Relaxed structures: LiSbS2

A uniaxial stress strained LiSbS2 along [010]. Positive strain is tensile. Indices refer to the conventional cell of the ordered crystal (C2/c). On the tetragonal axes of the simpler crystal in which S and Sb aren't told apart, [010] is of the type <110>. The atoms and the rest of the lattice relaxed, so that the only stress is the imposed one.

LiSbS2 (C2/c), -0.8% uniaxial strain along [010], relaxed in PBEsol (GPAW) (doubtful):
{"group": "C2/c", "cell": {"a": 7.611, "b": 7.546, "c": 6.662, "beta": 124.82}, "sites": [["Li", "4e", 0, 0.1243, 0.25], ["S", "8f", 0.2473, 0.131, 0.7503], ["Sb", "4e", 0, 0.3696, 0.75]]}

LiSbS2 (C2/c), +0.8% uniaxial strain along [010], relaxed in PBEsol (GPAW) (doubtful):
{"group": "C2/c", "cell": {"a": 7.583, "b": 7.668, "c": 6.642, "beta": 124.7}, "sites": [["Li", "4e", 0, 0.124, 0.75], ["S", "8f", 0.2455, 0.135, 0.2493], ["Sb", "4e", 0, 0.3657, 0.25]]}

LiSbS2 (C2/c), +1.6% uniaxial strain along [010], relaxed in PBEsol (GPAW) (doubtful):
{"group": "C2/c", "cell": {"a": 7.57, "b": 7.729, "c": 6.633, "beta": 124.64}, "sites": [["Li", "4e", 0, 0.124, 0.75], ["S", "8f", 0.2449, 0.1365, 0.2489], ["Sb", "4e", 0, 0.3642, 0.25]]}

LiSbS2 (C2/c), +1.6% uniaxial strain along [010], other dimensions held, relaxed in PBEsol (GPAW) (doubtful):
{"group": "C2/c", "cell": {"a": 7.597, "b": 7.729, "c": 6.652, "beta": 124.77}, "sites": [["Li", "4e", 0, 0.1241, 0.75], ["S", "8f", 0.2445, 0.1374, 0.2492], ["Sb", "4e", 0, 0.3636, 0.25]]}
